Relaxed structures: MgCd4Zn3S8

The amount of Cu in MgCd4Zn3S8 was varied, by putting it in place of one Cd atom (site 3 of 4) in cells of 32 and 16 atoms. In each cell the atoms and the lattice relaxed.

MgCd4Zn3S8 (Cm), relaxed in PBE0:
{"group": "Cm", "cell": {"a": 27.211, "b": 4.008, "c": 6.954, "beta": 104.78}, "sites": [["Cd", "2a", 0.1256, 0, 0.7933], ["Cd", "2a", 0.1288, 0.5, 0.2948], ["Cd", "2a", 0.3724, 0, 0.7087], ["Cd", "2a", 0.4959, 0, 0.4905], ["Mg", "2a", 0.4994, 0.5, 0.0046], ["S", "2a", 0.0294, 0, 0.7043], ["S", "2a", 0.0323, 0.5, 0.1911], ["S", "2a", 0.1624, 0.5, 0.6649], ["S", "2a", 0.1646, 0, 0.1616], ["S", "2a", 0.2762, 0, 0.6099], ["S", "2a", 0.2812, 0.5, 0.1124], ["S", "2a", 0.3994, 0, 0.3835], ["S", "2a", 0.4063, 0.5, 0.9249], ["Zn", "2a", 0.2514, 0.5, 0.7532], ["Zn", "2a", 0.2537, 0, 0.2503], ["Zn", "2a", 0.3711, 0.5, 0.2018]]}

Cu substituting for Cd (site 3 of 4) in MgCd4Zn3S8 (Cm), 12.5% Cu, spin-polarized, relaxed in r2SCAN:
32
Lattice="0.0005 7.9078 -0.0002 -1.7631 -3.9542 6.6456 13.5286 -1.9761 0.0229" pbc="T T T"
Mg 0.008 0.042 0.071
Mg 0.018 3.912 0.072
S 7.338 5.932 0.736
S 7.408 1.976 0.758
S 4.099 0.143 1.14
S 4.097 3.811 1.139
Zn 9.626 -1.972 1.344
S 0.748 1.975 1.328
S 0.56 5.932 1.278
Zn 9.677 1.973 1.361
Zn 6.37 0.021 1.672
Zn 6.369 3.933 1.667
Cu 3.008 1.977 1.97
Cd 2.991 5.932 1.953
S 10.134 -0.008 2.557
S 10.106 3.962 2.553
Cd 12.593 -0.003 3.21
Cd 12.537 3.959 3.271
S 6.407 0.002 4.065
S 6.385 3.952 4.059
S 3.208 1.977 4.246
S 3.243 -1.977 4.436
Cd 8.816 -3.957 4.732
S -0.444 0.009 4.685
Cd 8.852 0.002 4.743
S -0.453 3.946 4.682
Zn 5.486 -1.974 5.021
Zn 5.425 1.974 4.977
Cd 1.998 0.021 5.282
Cd 1.992 3.934 5.282
S 9.392 -1.988 6.2
S 9.377 1.987 6.208

Cu substituting for Cd (site 3 of 4) in MgCd4Zn3S8 (Cm), 12.5% Cu, spin-polarized, relaxed in PBEsol:
32
Lattice="0.0003 7.8519 0.0003 -1.7486 -3.9257 6.5877 13.4327 -1.9625 0.0263" pbc="T T T"
Mg 0.003 0.048 0.071
Mg 0.012 3.878 0.072
S 7.282 5.89 0.737
S 7.349 1.962 0.759
S 4.062 0.146 1.134
S 4.06 3.78 1.133
Zn 9.554 -1.959 1.338
S 0.77 1.961 1.33
S 0.567 5.89 1.273
Zn 9.604 1.96 1.355
Zn 6.318 0.018 1.659
Zn 6.317 3.908 1.654
Cd 2.978 5.89 1.935
Cu 2.995 1.963 1.96
S 10.071 -0.008 2.538
S 10.044 3.934 2.536
Cd 12.51 -0.003 3.178
Cd 12.455 3.931 3.246
S 6.361 0.003 4.034
S 6.337 3.924 4.027
S 3.186 1.963 4.209
S 3.218 -1.963 4.402
S -0.429 0.011 4.634
S -0.437 3.916 4.631
Cd 8.75 -3.929 4.686
Cd 8.787 0.003 4.697
Zn 5.386 1.96 4.943
Zn 5.45 -1.959 4.983
Cd 1.988 0.027 5.24
Cd 1.983 3.9 5.24
S 9.312 -1.973 6.139
S 9.297 1.973 6.148

Cu substituting for Cd (site 3 of 4) in MgCd4Zn3S8 (Cm), 25% Cu, relaxed in r2SCAN:
16
Lattice="0 3.9169 0 1.7312 0 -6.5901 -13.4233 -1.9584 -0.0589" pbc="T T T"
Mg -11.634 1.958 -6.562
S -4.429 0 -5.882
S -10.913 0 -5.355
S -7.733 1.958 -5.436
Zn -2.146 0 -5.282
Zn -5.44 1.958 -4.952
Cu -8.668 0 -4.691
S -1.64 1.958 -4.094
Cd 0.821 1.958 -3.458
S -5.329 1.958 -2.583
S -8.49 0 -2.42
S -12.122 1.958 -2.031
Cd -2.893 1.958 -1.913
Zn -6.295 0 -1.674
Cd -9.699 1.958 -1.388
S -2.341 0 -0.443

Cu substituting for Cd (site 3 of 4) in MgCd4Zn3S8 (Cm), 25% Cu, relaxed in PBEsol:
16
Lattice="0 3.8856 0 1.7178 0 -6.5359 -13.3361 -1.9428 -0.0628" pbc="T T T"
Mg -11.57 1.943 -6.507
S -4.404 0 -5.834
S -7.69 1.943 -5.391
S -10.823 0 -5.298
Zn -2.139 0 -5.24
Zn -5.414 1.943 -4.918
Cu -8.612 0 -4.654
S -1.62 1.943 -4.062
Cd 0.818 1.943 -3.43
S -5.297 1.943 -2.565
S -8.438 0 -2.407
S -12.032 1.943 -2.022
Cd -2.88 1.943 -1.91
Zn -6.256 0 -1.66
Cd -9.63 1.943 -1.373
S -2.34 0 -0.451

Cu substituting for Cd (site 3 of 4) in MgCd4Zn3S8 (Cm), 25% Cu, relaxed in HSE06:
16
Lattice="0 3.9306 0 1.7378 0 -6.6164 -13.4859 -1.9653 -0.0621" pbc="T T T"
Mg -11.702 1.965 -6.591
S -4.441 0 -5.907
S -7.77 1.965 -5.469
S -10.998 0 -5.379
Zn -2.138 0 -5.302
Zn -5.455 1.965 -4.974
Cu -8.728 0 -4.716
S -1.633 1.965 -4.101
Cd 0.831 1.965 -3.45
S -5.346 1.965 -2.595
S -8.537 0 -2.421
S -12.177 1.965 -2.031
Cd -2.904 1.965 -1.927
Zn -6.321 0 -1.684
Cd -9.751 1.965 -1.408
S -2.353 0 -0.465
